Relaxed structures: Mg2STe

The S and Te atoms of Mg2STe were arranged in different patterns on the sites that they share. All patterns used one cell of 16 atoms with 8 of these sites, and the atoms and the lattice relaxed.

Mg2STe (Fdd2), relaxed in HSE06 (VASP):
{"group": "Fdd2", "cell": {"a": 8.583, "b": 8.584, "c": 11.981}, "sites": [["Mg", "16b", 0.0217, 0.2717, 0.125], ["S", "8a", 0, 0, 0.75], ["Te", "8a", 0, 0, 0.25]]}

Mg2STe (Fdd2), relaxed in PBEsol (VASP):
{"group": "Fdd2", "cell": {"a": 8.568, "b": 8.57, "c": 11.939}, "sites": [["Mg", "16b", 0.022, 0.272, 0.125], ["S", "8a", 0, 0, 0.75], ["Te", "8a", 0, 0, 0.25]]}

Mg2STe (Fdd2), relaxed in r2SCAN (VASP):
{"group": "Fdd2", "cell": {"a": 8.579, "b": 8.58, "c": 11.992}, "sites": [["Mg", "16b", 0.0218, 0.2718, 0.125], ["S", "8a", 0, 0, 0.75], ["Te", "8a", 0, 0, 0.25]]}

Mg2STe (started in Fdd2), relaxed in MS0 (VASP):
{"group": "I-42d", "cell": {"a": 6.078, "c": 11.999}, "sites": [["Mg", "8d", 0.2058, 0.25, 0.625], ["S", "4b", 0, 0, 0.5], ["Te", "4a", 0, 0, 0]]}

Mg2STe (P-4m2), relaxed in HSE06 (VASP):
{"group": "P-4m2", "cell": {"a": 4.293, "c": 6.007}, "sites": [["Mg", "2g", 0, 0.5, 0.7145], ["S", "1c", 0.5, 0.5, 0.5], ["Te", "1a", 0, 0, 0]]}

Mg2STe (P-4m2), relaxed in MS0 (VASP):
{"group": "P-4m2", "cell": {"a": 4.297, "c": 6.025}, "sites": [["Mg", "2g", 0, 0.5, 0.2144], ["S", "1b", 0.5, 0.5, 0], ["Te", "1d", 0, 0, 0.5]]}

Mg2STe (P1), relaxed in HSE06 (VASP):
16
Lattice="-3.0367 3.0392 6.009 3.026 -3.0283 5.998 6.072 6.0768 0.0001" pbc="T T T"
S -0.056 2.99 3.021
Mg 1.5 1.51 4.249
Mg 4.687 4.44 4.424
Te 0.024 0.057 6.024
Te 2.969 3.021 6.001
S -2.983 3.079 6
Te -0.029 6.026 5.994
Mg 1.773 -1.492 7.446
Mg -1.635 1.648 7.569
Mg 4.397 1.397 7.653
Mg 1.519 4.551 7.779
S -0.049 2.993 9
Te 6.091 3.111 8.998
S 3.09 6.116 8.996
Mg 1.383 1.388 10.369
Mg 4.554 4.83 10.563

Mg2STe (P1), relaxed in PBEsol (VASP):
16
Lattice="-3.0321 3.0356 5.98 3.0219 -3.0238 5.9689 6.065 6.0704 0.0008" pbc="T T T"
S -0.057 2.987 3.012
Mg 1.501 1.507 4.222
Mg 4.684 4.436 4.403
Te 0.024 0.061 6
Te 2.962 3.021 5.972
S -2.974 3.074 5.969
Te -0.027 6.013 5.96
Mg 1.778 -1.489 7.407
Mg -1.637 1.649 7.534
Mg 4.392 1.395 7.618
Mg 1.517 4.547 7.753
S 3.09 6.109 8.948
S -0.048 2.985 8.955
Te 6.084 3.115 8.954
Mg 1.378 1.384 10.31
Mg 4.546 4.83 10.517

Mg2STe (P1), relaxed in r2SCAN (VASP):
16
Lattice="-3.0374 3.0395 6.0026 3.0277 -3.0301 5.9929 6.0753 6.0798 -0.0001" pbc="T T T"
S -0.054 2.99 3.017
Mg 1.502 1.511 4.244
Mg 4.689 4.445 4.422
Te 0.025 0.058 6.02
Te 2.972 3.022 5.996
S -2.984 3.079 5.992
Te -0.028 6.025 5.985
Mg 1.776 -1.494 7.439
Mg 4.401 1.396 7.646
Mg -1.637 1.648 7.562
Mg 1.52 4.552 7.774
S -0.049 2.992 8.991
Te 6.096 3.113 8.989
S 3.091 6.12 8.988
Mg 1.384 1.384 10.355
Mg 4.557 4.832 10.552

Mg2STe (P1), relaxed in MS0 (VASP):
16
Lattice="-3.0406 3.0429 6.0222 3.0298 -3.0326 6.0115 6.0799 6.085 -0.0002" pbc="T T T"
S -0.06 2.989 3.026
Mg 1.5 1.512 4.253
Mg 4.693 4.443 4.436
Te 0.024 0.056 6.034
Te 2.973 3.019 6.014
S -2.985 3.088 6.014
Te -0.026 6.039 6.009
Mg 1.773 -1.497 7.463
Mg -1.636 1.652 7.585
Mg 4.395 1.392 7.673
Mg 1.525 4.557 7.795
S -0.048 2.998 9.019
Te 6.096 3.111 9.019
S 3.094 6.129 9.018
Mg 1.388 1.389 10.393
Mg 4.564 4.844 10.586

Mg2STe (Cm), relaxed in HSE06 (VASP):
{"group": "Cm", "cell": {"a": 7.39, "b": 4.267, "c": 7.458, "beta": 109.28}, "sites": [["Mg", "2a", 0.1145, 0.5, 0.844], ["Mg", "2a", 0.1343, 0, 0.4025], ["S", "2a", 0.499, 0, 0.4967], ["Te", "2a", 0.0022, 0, 0.0068]]}

Mg2STe (started in Cm), relaxed in PBEsol (VASP) (doubtful: it relaxed to a cell whose proportions differ from the given one's by over 8%):
{"group": "R3m", "cell": {"a": 4.256, "c": 21.066}, "sites": [["Mg", "3a", 0, 0, 0.3856], ["Mg", "3a", 0, 0, 0.8655], ["S", "3a", 0, 0, 0.5015], ["Te", "3a", 0, 0, 0.9974]]}

Mg2STe (Cm), relaxed in r2SCAN (VASP):
{"group": "Cm", "cell": {"a": 7.393, "b": 4.27, "c": 7.453, "beta": 109.3}, "sites": [["Mg", "2a", 0.1147, 0.5, 0.8441], ["Mg", "2a", 0.1342, 0, 0.4026], ["S", "2a", 0.4989, 0, 0.4966], ["Te", "2a", 0.0022, 0, 0.0067]]}

Mg2STe (Cm), relaxed in MS0 (VASP):
{"group": "Cm", "cell": {"a": 7.403, "b": 4.276, "c": 7.47, "beta": 109.27}, "sites": [["Mg", "2a", 0.1146, 0.5, 0.844], ["Mg", "2a", 0.1341, 0, 0.4023], ["S", "2a", 0.4991, 0, 0.4973], ["Te", "2a", 0.0021, 0, 0.0064]]}
